Relaxed structures: TiSiC2

A uniaxial stress strained TiSiC2 along [1-100]. Positive strain is tensile. The atoms and the rest of the lattice relaxed, so that the only stress is the imposed one.

TiSiC2 (P3m1), -0.8% uniaxial strain along [1-100], relaxed in PBE (VASP):
{"group": "Cm", "cell": {"a": 5.519, "b": 3.219, "c": 10.617, "beta": 90.04}, "sites": [["C", "2a", 0.1678, 0.5, 0.7662], ["C", "2a", 0.3329, 0, 0.0006], ["C", "2a", 0.3334, 0, 0.4992], ["C", "2a", 0.4985, 0.5, 0.2333], ["Si", "2a", 0.3338, 0, 0.8185], ["Si", "2a", 0.499, 0.5, 0.0568], ["Ti", "2a", 0.1681, 0.5, 0.5687], ["Ti", "2a", 0.3332, 0, 0.3047]]}

TiSiC2 (P3m1), -1.6% uniaxial strain along [1-100], relaxed in PBE (VASP):
{"group": "Cm", "cell": {"a": 5.474, "b": 3.226, "c": 10.635, "beta": 90.09}, "sites": [["C", "2a", 0.169, 0.5, 0.7663], ["C", "2a", 0.3324, 0, 0.0004], ["C", "2a", 0.3336, 0, 0.4991], ["C", "2a", 0.4968, 0.5, 0.2329], ["Si", "2a", 0.3343, 0, 0.8186], ["Si", "2a", 0.4979, 0.5, 0.0567], ["Ti", "2a", 0.1697, 0.5, 0.5691], ["Ti", "2a", 0.3331, 0, 0.3049]]}

TiSiC2 (P3m1), -2.4% uniaxial strain along [1-100], relaxed in PBE (VASP):
{"group": "Cm", "cell": {"a": 5.43, "b": 3.235, "c": 10.652, "beta": 90.16}, "sites": [["C", "2a", 0.1702, 0.5, 0.7663], ["C", "2a", 0.3319, 0, 0.0003], ["C", "2a", 0.3335, 0, 0.499], ["C", "2a", 0.4953, 0.5, 0.2325], ["Si", "2a", 0.3347, 0, 0.8188], ["Si", "2a", 0.4967, 0.5, 0.0566], ["Ti", "2a", 0.1712, 0.5, 0.5694], ["Ti", "2a", 0.3332, 0, 0.3051]]}

TiSiC2 (P3m1), -2.4% uniaxial strain along [1-100], other dimensions held, relaxed in PBE (VASP):
{"group": "Cm", "cell": {"a": 5.43, "b": 3.212, "c": 10.598, "beta": 90.0}, "sites": [["C", "2a", 0.1701, 0.5, 0.2336], ["C", "2a", 0.332, 0, 0.9997], ["C", "2a", 0.3345, 0, 0.501], ["C", "2a", 0.4954, 0.5, 0.7674], ["Si", "2a", 0.3348, 0, 0.1814], ["Si", "2a", 0.497, 0.5, 0.9435], ["Ti", "2a", 0.1709, 0.5, 0.4305], ["Ti", "2a", 0.3321, 0, 0.6948]]}
